Relaxed structures: InAl3N4

Hydrostatic pressure was applied to InAl3N4. The atoms and the lattice relaxed at each pressure.

InAl3N4 (P3m1), relaxed in PBE+D3(BJ) (CP2K):
{"group": "P3m1", "cell": {"a": 3.207, "c": 10.5}, "sites": [["Al", "1a", 0, 0, 0.5009], ["Al", "1c", "2/3", "1/3", 0.2665], ["Al", "1c", "2/3", "1/3", 0.7347], ["In", "1a", 0, 0, 0.0033], ["N", "1a", 0, 0, 0.2133], ["N", "1a", 0, 0, 0.6805], ["N", "1c", "2/3", "1/3", 0.4463], ["N", "1c", "2/3", "1/3", 0.9127]]}

InAl3N4 (P3m1), at 5 GPa, relaxed in PBEsol (VASP):
{"group": "P3m1", "cell": {"a": 3.178, "c": 10.375}, "sites": [["Al", "1a", 0, 0, 0.5006], ["Al", "1c", "2/3", "1/3", 0.2651], ["Al", "1c", "2/3", "1/3", 0.7355], ["In", "1a", 0, 0, 0.0033], ["N", "1a", 0, 0, 0.2118], ["N", "1a", 0, 0, 0.6813], ["N", "1c", "2/3", "1/3", 0.446], ["N", "1c", "2/3", "1/3", 0.9146]]}

InAl3N4 (P3m1), at 5 GPa, relaxed in PBE+D3(BJ) (CP2K):
{"group": "P3m1", "cell": {"a": 3.177, "c": 10.413}, "sites": [["Al", "1a", 0, 0, 0.5007], ["Al", "1c", "2/3", "1/3", 0.2666], ["Al", "1c", "2/3", "1/3", 0.7344], ["In", "1a", 0, 0, 0.0039], ["N", "1a", 0, 0, 0.2135], ["N", "1a", 0, 0, 0.6804], ["N", "1c", "2/3", "1/3", 0.4464], ["N", "1c", "2/3", "1/3", 0.9123]]}

InAl3N4 (P3m1), at 10 GPa, relaxed in PBEsol (VASP):
{"group": "P3m1", "cell": {"a": 3.152, "c": 10.298}, "sites": [["Al", "1a", 0, 0, 0.5005], ["Al", "1c", "2/3", "1/3", 0.2652], ["Al", "1c", "2/3", "1/3", 0.7352], ["In", "1a", 0, 0, 0.0038], ["N", "1a", 0, 0, 0.212], ["N", "1a", 0, 0, 0.6813], ["N", "1c", "2/3", "1/3", 0.4461], ["N", "1c", "2/3", "1/3", 0.9142]]}

InAl3N4 (P3m1), at 10 GPa, relaxed in PBE+D3(BJ) (CP2K):
{"group": "P3m1", "cell": {"a": 3.15, "c": 10.335}, "sites": [["Al", "1a", 0, 0, 0.5006], ["Al", "1c", "2/3", "1/3", 0.2666], ["Al", "1c", "2/3", "1/3", 0.734], ["In", "1a", 0, 0, 0.0045], ["N", "1a", 0, 0, 0.2138], ["N", "1a", 0, 0, 0.6803], ["N", "1c", "2/3", "1/3", 0.4465], ["N", "1c", "2/3", "1/3", 0.9119]]}

InAl3N4 (P3m1), at 15 GPa, relaxed in PBEsol (VASP):
{"group": "P3m1", "cell": {"a": 3.128, "c": 10.228}, "sites": [["Al", "1a", 0, 0, 0.5004], ["Al", "1c", "2/3", "1/3", 0.2652], ["Al", "1c", "2/3", "1/3", 0.7348], ["In", "1a", 0, 0, 0.0043], ["N", "1a", 0, 0, 0.2122], ["N", "1a", 0, 0, 0.6812], ["N", "1c", "2/3", "1/3", 0.4462], ["N", "1c", "2/3", "1/3", 0.9139]]}

InAl3N4 (P3m1), at 15 GPa, relaxed in PBE+D3(BJ) (CP2K):
{"group": "P3m1", "cell": {"a": 3.125, "c": 10.264}, "sites": [["Al", "1a", 0, 0, 0.5005], ["Al", "1c", "2/3", "1/3", 0.2667], ["Al", "1c", "2/3", "1/3", 0.7337], ["In", "1a", 0, 0, 0.0051], ["N", "1a", 0, 0, 0.214], ["N", "1a", 0, 0, 0.6802], ["N", "1c", "2/3", "1/3", 0.4465], ["N", "1c", "2/3", "1/3", 0.9115]]}
